Crystal record: KAg3Li4S4 (P-43m)

KAg3Li4S4 was modelled from NaLiS (F-43m; itself made from Li2S by substitution) by replacing 75% of the Na by Ag in an ordered pattern, then replacing Na by K.

PBE: plane-wave DFT (VASP), gave the structure
HSE06@PBE: hybrid DFT (GPAW), at the PBE geometry
MACE-MPA-0: machine-learned potential, relaxed for itself

Computing times, on virtual CPUs of a shared server
Method | k-points | One run
PBE (VASP) | 4×4×4 | not given
MS2 (GPAW) | 4×4×4 | 2 min on 2 CPUs
HSE06@PBE (GPAW) | 2×2×2 | 52 s on 2 CPUs
MACE-MPA-0 | n/a | under 1 s on 1 CPU
One run is the wall time to compute the 12-atom cell from scratch, at fixed geometry with those k-points, plus any analysis of its bands, orbitals and charges, which differs between methods.

A machine-learned potential finds that this structure, once disturbed, distorts and gains at least 49 meV per atom. The formation energy's elemental references include the S8 molecule.

The crystal is cubic (P-43m). Its primitive cell in POSCAR format:
KAg3Li4S4
1.0
3.5745 5.0552 0
-3.5745 2.5276 -4.3779
-3.5745 2.5276 4.3779
Li Ag K S
4 3 1 4
Direct
0.75 0.75 0.25
0.75 0.25 0.75
0.25 0.75 0.75
0.25 0.25 0.25
0.25 0.25 0.75
0.25 0.75 0.25
0.75 0.75 0.75
0.75 0.25 0.25
0.0171 0.9829 0.9829
0.0171 0.5171 0.5171
0.4829 0.9829 0.5171
0.4829 0.5171 0.9829

Property | Method and value
Band gap (eV) | PBE gives 1.00, HSE06@PBE gives 1.99
Formation energy (eV/atom) | PBE gives −0.721, MACE-MPA-0 gives −0.727
Volume per atom (Å³) | PBE gives 19.78, MACE-MPA-0 gives 19.94
Harmonic-mean electron mass (m_e) | PBE gives 0.200
Harmonic-mean hole mass (m_e) | PBE gives 0.50
Highest TO phonon at Γ (cm⁻¹) | PBE gives 324, MACE-MPA-0 gives 315

In PBE the gap is direct; the valence edge is mainly S p and Ag d; the conduction edge is mainly Ag s and S s.

At 0 K, PBE finds it unstable against strain.